Relaxed structures: CaCN2

Shear strain was applied to CaCN2 between [0001] and [1-100]. The strain is the decrease of the right angle between them, in hundredths of a radian. Only the atoms relaxed in the strained cells.

CaCN2 (R-3m), +1.5% shear strain between [0001] and [1-100], relaxed in PBE (VASP):
{"group": "C2/m", "cell": {"a": 6.447, "b": 3.722, "c": 5.373, "beta": 112.71}, "sites": [["C", "2d", 0, 0.5, 0.5], ["Ca", "2a", 0, 0, 0], ["N", "4i", 0.086, 0.5, 0.7495]]}

CaCN2 (R-3m), +3% shear strain between [0001] and [1-100], relaxed in PBE (VASP):
{"group": "C2/m", "cell": {"a": 6.447, "b": 3.722, "c": 5.343, "beta": 111.99}, "sites": [["C", "2d", 0, 0.5, 0.5], ["Ca", "2a", 0, 0, 0], ["N", "4i", 0.0888, 0.5, 0.7492]]}

CaCN2 (R-3m), +3% shear strain between [0001] and [1-100], relaxed in LDA (SIESTA):
{"group": "C2/m", "cell": {"a": 6.235, "b": 3.599, "c": 5.272, "beta": 111.49}, "sites": [["C", "2d", 0, 0.5, 0.5], ["Ca", "2a", 0, 0, 0], ["N", "4i", 0.0911, 0.5, 0.7539]]}

CaCN2 (R-3m), +4.5% shear strain between [0001] and [1-100], relaxed in PBE (VASP):
{"group": "C2/m", "cell": {"a": 6.448, "b": 3.722, "c": 5.314, "beta": 111.25}, "sites": [["C", "2d", 0, 0.5, 0.5], ["Ca", "2a", 0, 0, 0], ["N", "4i", 0.0914, 0.5, 0.7488]]}

CaCN2 (R-3m), +4.5% shear strain between [0001] and [1-100], relaxed in LDA (SIESTA):
{"group": "C2/m", "cell": {"a": 6.236, "b": 3.599, "c": 5.244, "beta": 110.75}, "sites": [["C", "2d", 0, 0.5, 0.5], ["Ca", "2a", 0, 0, 0], ["N", "4i", 0.0941, 0.5, 0.7534]]}
